Relaxed structures: CdHg2S3

In CdHg2S3, every Cd atom was replaced by Mg, Zn or Pb. Each began in the structure of CdHg2S3, and the atoms and the lattice relaxed within its symmetry.

CdHg2S3 (Cc), relaxed in GAM (VASP):
{"group": "Cc", "cell": {"a": 7.412, "b": 12.837, "c": 7.415, "beta": 109.5}, "sites": [["Cd", "4a", 0.0013, 0.4169, 0.0026], ["Hg", "4a", 0.0001, 0.0833, 0.9998], ["Hg", "4a", 0.4994, 0.2496, 0.9988], ["S", "4a", 0.1234, 0.2518, 0.8759], ["S", "4a", 0.1236, 0.4185, 0.3741], ["S", "4a", 0.1287, 0.0836, 0.3766]]}

CdHg2S3 (Cc), relaxed in LDA (GPAW):
{"group": "Cc", "cell": {"a": 7.102, "b": 12.301, "c": 7.107, "beta": 109.5}, "sites": [["Cd", "4a", 0.4994, 0.083, 0.4991], ["Hg", "4a", 0.0001, 0.0832, 0.9995], ["Hg", "4a", 0.4995, 0.2489, 0.9997], ["S", "4a", 0.3716, 0.4162, 0.1231], ["S", "4a", 0.3762, 0.2483, 0.6234], ["S", "4a", 0.3768, 0.0813, 0.1274]]}

CdHg2S3 (Cc), relaxed in PBEsol+D3(BJ) (SIESTA):
{"group": "Cc", "cell": {"a": 7.122, "b": 12.333, "c": 7.137, "beta": 109.58}, "sites": [["Cd", "4a", 0.0002, 0.4165, 0.0014], ["Hg", "4a", 0.0014, 0.0827, 0.0009], ["Hg", "4a", 0.5, 0.2477, 0.9999], ["S", "4a", 0.1234, 0.2511, 0.8757], ["S", "4a", 0.1243, 0.4192, 0.3733], ["S", "4a", 0.1271, 0.0847, 0.3767]]}

MgHg2S3 (Cc), relaxed in PBEsol (VASP):
{"group": "Cc", "cell": {"a": 7.103, "b": 12.291, "c": 7.135, "beta": 109.72}, "sites": [["Hg", "4a", 0.0001, 0.0821, 0.0005], ["Hg", "4a", 0.0004, 0.2543, 0.4993], ["Mg", "4a", 0.0018, 0.417, 0.0029], ["S", "4a", 0.1187, 0.424, 0.3671], ["S", "4a", 0.1202, 0.2547, 0.8783], ["S", "4a", 0.1352, 0.0856, 0.3798]]}

ZnHg2S3 (Cc), relaxed in PBEsol (VASP):
{"group": "Cc", "cell": {"a": 6.97, "b": 12.14, "c": 6.954, "beta": 109.1}, "sites": [["Hg", "4a", 0.0022, 0.0845, 0.0009], ["Hg", "4a", 0.497, 0.2436, 0.9996], ["S", "4a", 0.3535, 0.4148, 0.1138], ["S", "4a", 0.3818, 0.2368, 0.6134], ["S", "4a", 0.3881, 0.071, 0.144], ["Zn", "4a", 0.001, 0.4208, 0.0004]]}

PbHg2S3 (Cc), relaxed in PBEsol (VASP):
{"group": "Cc", "cell": {"a": 6.847, "b": 14.319, "c": 6.882, "beta": 106.34}, "sites": [["Hg", "4a", 0.0064, 0.2394, 0.4995], ["Hg", "4a", 0.4933, 0.4249, 0.4994], ["Pb", "4a", 0.0306, 0.4089, 0.9736], ["S", "4a", 0.1106, 0.3959, 0.3834], ["S", "4a", 0.113, 0.0809, 0.3883], ["S", "4a", 0.1225, 0.2259, 0.8837]]}

PbHg2S3 (Cc), relaxed in LDA (GPAW):
{"group": "Cc", "cell": {"a": 6.454, "b": 14.621, "c": 6.522, "beta": 101.91}, "sites": [["Hg", "4a", 0.006, 0.241, 0.4947], ["Hg", "4a", 0.498, 0.4272, 0.4944], ["Pb", "4a", 0.0458, 0.4095, 0.9671], ["S", "4a", 0.101, 0.3986, 0.3891], ["S", "4a", 0.1091, 0.2275, 0.8896], ["S", "4a", 0.1165, 0.0825, 0.3931]]}

PbHg2S3 (Cc), held on the lattice of CdHg2S3, relaxed in r2SCAN (VASP):
{"group": "Cc", "cell": {"a": 7.248, "b": 12.552, "c": 7.255, "beta": 109.53}, "sites": [["Hg", "4a", 0.0238, 0.0166, 0.5444], ["Hg", "4a", 0.0753, 0.3408, 0.5754], ["Pb", "4a", 0.485, 0.1601, 0.5406], ["S", "4a", 0.0772, 0.1994, 0.7866], ["S", "4a", 0.0936, 0.1218, 0.2932], ["S", "4a", 0.1215, 0.4861, 0.3877]]}

PbHg2S3 (Cc), held on the lattice of CdHg2S3, relaxed in PBEsol (VASP):
{"group": "Cc", "cell": {"a": 7.188, "b": 12.45, "c": 7.194, "beta": 109.51}, "sites": [["Hg", "4a", 0.0094, 0.0252, 0.5464], ["Hg", "4a", 0.0804, 0.3399, 0.5768], ["Pb", "4a", 0.4765, 0.1612, 0.5386], ["S", "4a", 0.0907, 0.1227, 0.2863], ["S", "4a", 0.0998, 0.198, 0.7968], ["S", "4a", 0.1197, 0.4862, 0.383]]}
